Tetragonal SrCaZrSnO6 from first principles

SrCaZrSnO6 was modelled from Ba2TiSnO6 (P4mm; itself made from BaTiO3 by substitution) by making a 1 + 1 superlattice of Ba and Sr (001) planes, then replacing Ba by Ca, then replacing Ti by Zr.

How was it computed?
VASP relaxed the cell in PBEsol, with PBE PAW potentials (O, Ca_sv, Sr_sv, Zr_sv, Sn_d), a 520 eV cutoff, Gaussian smearing of 0.1 eV. A copy was also relaxed with the machine-learned potential SevenNet-0.

Computing times, on virtual CPUs of a shared server
Method | k-points | One run
PBEsol (VASP) | 8×8×4 | 2.3 min on 2 CPUs
SevenNet-0 | n/a | under 1 s on 1 CPU
One run is the wall time to compute the 10-atom cell from scratch, at fixed geometry with those k-points, plus any analysis of its bands, orbitals and charges, which differs between methods.

A machine-learned potential finds that this structure, once disturbed, distorts and gains at least 92 meV per atom.

Where are the atoms?
The crystal is tetragonal (P4mm). Its primitive cell in POSCAR format:
SrCaZrSnO6
1.0
4.0842 0 0
0 4.0842 0
0 0 8.2298
O Zr Sn Sr Ca
6 1 1 1 1
Direct
0 0.5 0.053
0.5 0 0.053
0 0 0.2874
0 0.5 0.559
0.5 0 0.559
0 0 0.79
0 0 0.5336
0 0 0.0314
0.5 0.5 0.25
0.5 0.5 0.7437

Sr has 8 O at 2.61 to 2.90 Å; Ca has 4 O at 2.55 Å; Zr has 6 O at 2.03 to 2.11 Å.

What is known of its stability?
At 0 K, SevenNet-0 finds it unstable, with imaginary vibration at the zone centre (down to 84i cm⁻¹).

What does the calculation predict?
Band gap (eV): PBEsol gives 2.70
Formation energy (eV/atom): PBEsol gives −2.790, SevenNet-0 gives −2.679
Volume per atom (Å³): PBEsol gives 13.73, SevenNet-0 gives 14.32
Harmonic-mean electron mass (m_e): PBEsol gives 0.321

In PBEsol the gap is indirect; the valence edge is mainly O p; the conduction edge is mainly Sn s and O s.